Ca2TeSeS2 (Pmm2)

This crystal was built from BaSeS (Cmcm) by replacing 50% of the Se by Te in an ordered pattern, then replacing Ba by Ca.

How was it computed?
The geometry is from rev-vdW-DF2 (VASP, 520 eV cutoff) under symmetry constraints.

Computing times, on virtual CPUs of a shared Intel Xeon server
Method | k-points | One run
rev-vdW-DF2 (VASP) | 9×8×4 | 4 min on 1 CPU
MS-PBEl (VASP) | 9×8×4 | 4.5 min on 2 CPUs
HSE06+D3(BJ) (VASP) | 5×5×2 | 4.6 min on 16 CPUs
One run is the wall time to compute the 6-atom cell from scratch, at fixed geometry with those k-points, plus any analysis of its bands, orbitals and charges, which differs between methods.

An atom moved by 1.4 Å as the cell relaxed, so its bonds may not be those that it was built with. The cell's proportions changed by 89% as it relaxed. A machine-learned potential finds that this structure, once disturbed, distorts and gains at least 30 meV per atom. The formation energy's elemental references include the S8 molecule. The density of states is a broadened average over interpolated bands, and can be 20% or more from the value at the Fermi level itself.

What does the calculation predict?
Property | rev-vdW-DF2
Formation energy (eV/atom) | −1.389
Volume per atom (Å³) | 25.36
Density of states at E_F (states/eV per atom) | 0.34

It has no band gap in rev-vdW-DF2, and the states at the Fermi level are mainly S p, Te p and Se p.

Where are the atoms?
The crystal is orthorhombic, Pmm2 (No. 25), with a = 3.926 Å, b = 3.959 Å, c = 9.792 Å. Its sites are S 1b (0, 1/2, 0.642), 1c (1/2, 0, 0.356); Te 1a (0, 0, 0.971); Se 1d (1/2, 1/2, 0.039); Ca 1b (0, 1/2, 0.352), 1c (1/2, 0, 0.640).